Relaxed structures: HfZr5N6

One point defect at a time was put into HfZr5N6: N vacancy (site 1 of 3); Zr vacancy (site 3 of 3). The perfect cell has 48 atoms. Its lattice was held, and the atoms relaxed.

HfZr5N6 (P-6m2), relaxed in r2SCAN+D3(BJ)-ATM:
{"group": "P-6m2", "cell": {"a": 3.171, "c": 16.408}, "sites": [["Hf", "1c", "1/3", "2/3", 0], ["N", "2g", 0, 0, 0.0815], ["N", "2g", 0, 0, 0.2493], ["N", "2g", 0, 0, 0.4165], ["Zr", "1f", "2/3", "1/3", 0.5], ["Zr", "2h", "1/3", "2/3", 0.333], ["Zr", "2i", "2/3", "1/3", 0.166]]}

A neutral N vacancy (site 1 of 3) in HfZr5N6 (P-6m2), 48-atom cell, relaxed in r2SCAN:
{"group": "P3m1", "cell": {"a": 6.356, "c": 16.441}, "sites": [["Hf", "1c", "2/3", "1/3", 0.4166], ["Hf", "3d", 0.1666, 0.3333, 0.4169], ["N", "1a", 0, 0, 0.1639], ["N", "1a", 0, 0, 0.3348], ["N", "1a", 0, 0, 0.4981], ["N", "1a", 0, 0, 0.6663], ["N", "1a", 0, 0, 0.8367], ["N", "3d", 0.0007, 0.5003, 0.8328], ["N", "3d", 0.5, 0, 0.0002], ["N", "3d", 0.5, 0.0001, 0.335], ["N", "3d", 0.5, 0.0001, 0.4982], ["N", "3d", 0.5, 0.0001, 0.6661], ["N", "3d", 0.5003, 0.0006, 0.1677], ["Zr", "1b", "1/3", "2/3", 0.2517], ["Zr", "1b", "1/3", "2/3", 0.5826], ["Zr", "1b", "1/3", "2/3", 0.9185], ["Zr", "1c", "2/3", "1/3", 0.0818], ["Zr", "1c", "2/3", "1/3", 0.7487], ["Zr", "3d", 0.1666, 0.3333, 0.7505], ["Zr", "3d", 0.1698, 0.3396, 0.0849], ["Zr", "3d", 0.3332, 0.1666, 0.2498], ["Zr", "3d", 0.3333, 0.1666, 0.5825], ["Zr", "3d", 0.3395, 0.1697, 0.9155]]}

A neutral N vacancy (site 1 of 3) in HfZr5N6 (P-6m2), 48-atom cell, relaxed in PBEsol:
{"group": "P3m1", "cell": {"a": 6.312, "c": 16.305}, "sites": [["Hf", "1c", "2/3", "1/3", 0.4167], ["Hf", "3d", 0.1666, 0.3333, 0.4169], ["N", "1a", 0, 0, 0.1636], ["N", "1a", 0, 0, 0.3345], ["N", "1a", 0, 0, 0.4984], ["N", "1a", 0, 0, 0.6663], ["N", "1a", 0, 0, 0.8369], ["N", "3d", 0, 0.5, 0.6662], ["N", "3d", 0.0002, 0.5001, 0.8329], ["N", "3d", 0.5, 0, 0.0002], ["N", "3d", 0.5, 0, 0.4985], ["N", "3d", 0.5001, 0.0001, 0.1676], ["N", "3d", 0.5001, 0.0002, 0.3347], ["Zr", "1b", "1/3", "2/3", 0.2516], ["Zr", "1b", "1/3", "2/3", 0.5826], ["Zr", "1b", "1/3", "2/3", 0.9183], ["Zr", "1c", "2/3", "1/3", 0.082], ["Zr", "1c", "2/3", "1/3", 0.7487], ["Zr", "3d", 0.1666, 0.3332, 0.7506], ["Zr", "3d", 0.1697, 0.3395, 0.0851], ["Zr", "3d", 0.3332, 0.1666, 0.2497], ["Zr", "3d", 0.3333, 0.1666, 0.5825], ["Zr", "3d", 0.3394, 0.1697, 0.9152]]}

A neutral N vacancy (site 1 of 3) in HfZr5N6 (P-6m2), 48-atom cell, relaxed in r2SCAN+D3(BJ)-ATM:
{"group": "P3m1", "cell": {"a": 6.342, "c": 16.408}, "sites": [["Hf", "1c", "2/3", "1/3", 0.4166], ["Hf", "3d", 0.1666, 0.3333, 0.4169], ["N", "1a", 0, 0, 0.1639], ["N", "1a", 0, 0, 0.3348], ["N", "1a", 0, 0, 0.4981], ["N", "1a", 0, 0, 0.6663], ["N", "1a", 0, 0, 0.8367], ["N", "3d", 0.0006, 0.5003, 0.8329], ["N", "3d", 0.5, 0, 0.0002], ["N", "3d", 0.5, 0.0001, 0.335], ["N", "3d", 0.5, 0.0001, 0.4982], ["N", "3d", 0.5, 0.0001, 0.6661], ["N", "3d", 0.5003, 0.0005, 0.1677], ["Zr", "1b", "1/3", "2/3", 0.2517], ["Zr", "1b", "1/3", "2/3", 0.5826], ["Zr", "1b", "1/3", "2/3", 0.9184], ["Zr", "1c", "2/3", "1/3", 0.0819], ["Zr", "1c", "2/3", "1/3", 0.7488], ["Zr", "3d", 0.1666, 0.3333, 0.7505], ["Zr", "3d", 0.1697, 0.3394, 0.0848], ["Zr", "3d", 0.3332, 0.1666, 0.2498], ["Zr", "3d", 0.3333, 0.1666, 0.5825], ["Zr", "3d", 0.3393, 0.1696, 0.9155]]}

A neutral Zr vacancy (site 3 of 3) in HfZr5N6 (P-6m2), 48-atom cell, relaxed in r2SCAN:
{"group": "P-6m2", "cell": {"a": 6.356, "c": 16.441}, "sites": [["Hf", "1c", "1/3", "2/3", 0], ["Hf", "3j", 0.3327, 0.1664, 0], ["N", "2i", "2/3", "1/3", 0.0816], ["N", "2i", "2/3", "1/3", 0.2498], ["N", "2i", "2/3", "1/3", 0.418], ["N", "6n", 0.1655, 0.331, 0.2484], ["N", "6n", 0.1669, 0.3338, 0.0816], ["N", "6n", 0.1751, 0.3502, 0.4133], ["Zr", "2g", 0, 0, 0.1664], ["Zr", "2h", "1/3", "2/3", 0.3303], ["Zr", "3k", 0.0118, 0.5059, 0.5], ["Zr", "6n", 0.3278, 0.1639, 0.3354], ["Zr", "6n", 0.5003, 0.0006, 0.1673]]}

A neutral Zr vacancy (site 3 of 3) in HfZr5N6 (P-6m2), 48-atom cell, relaxed in PBEsol:
{"group": "P-6m2", "cell": {"a": 6.312, "c": 16.305}, "sites": [["Hf", "1c", "1/3", "2/3", 0], ["Hf", "3j", 0.3331, 0.1666, 0], ["N", "2i", "2/3", "1/3", 0.082], ["N", "2i", "2/3", "1/3", 0.25], ["N", "2i", "2/3", "1/3", 0.418], ["N", "6n", 0.1654, 0.3307, 0.2485], ["N", "6n", 0.1669, 0.3337, 0.0819], ["N", "6n", 0.1744, 0.3488, 0.4136], ["Zr", "2g", 0, 0, 0.1666], ["Zr", "2h", "1/3", "2/3", 0.3304], ["Zr", "3k", 0.0104, 0.5052, 0.5], ["Zr", "6n", 0.3289, 0.1644, 0.3356], ["Zr", "6n", 0.5003, 0.0006, 0.1674]]}

A neutral Zr vacancy (site 3 of 3) in HfZr5N6 (P-6m2), 48-atom cell, relaxed in r2SCAN+D3(BJ)-ATM:
{"group": "P-6m2", "cell": {"a": 6.342, "c": 16.408}, "sites": [["Hf", "1c", "1/3", "2/3", 0], ["Hf", "3j", 0.3327, 0.1664, 0], ["N", "2i", "2/3", "1/3", 0.0817], ["N", "2i", "2/3", "1/3", 0.2499], ["N", "2i", "2/3", "1/3", 0.4181], ["N", "6n", 0.1655, 0.331, 0.2484], ["N", "6n", 0.1669, 0.3338, 0.0816], ["N", "6n", 0.1749, 0.3498, 0.4134], ["Zr", "2g", 0, 0, 0.1664], ["Zr", "2h", "1/3", "2/3", 0.3303], ["Zr", "3k", 0.0115, 0.5058, 0.5], ["Zr", "6n", 0.3278, 0.1639, 0.3355], ["Zr", "6n", 0.5003, 0.0006, 0.1673]]}
